Relaxed structures: CdZnSSe

In CdZnSSe, every Zn atom was replaced by Mg or Hg. Each began in the structure of CdZnSSe, and the atoms and the lattice relaxed within its symmetry.

CdHgSSe (P3m1), relaxed in PBEsol (VASP):
{"group": "P3m1", "cell": {"a": 4.234, "c": 6.925}, "sites": [["Cd", "1b", "1/3", "2/3", 0.4877], ["Hg", "1a", 0, 0, 0.0127], ["S", "1a", 0, 0, 0.3806], ["Se", "1b", "1/3", "2/3", 0.8707]]}
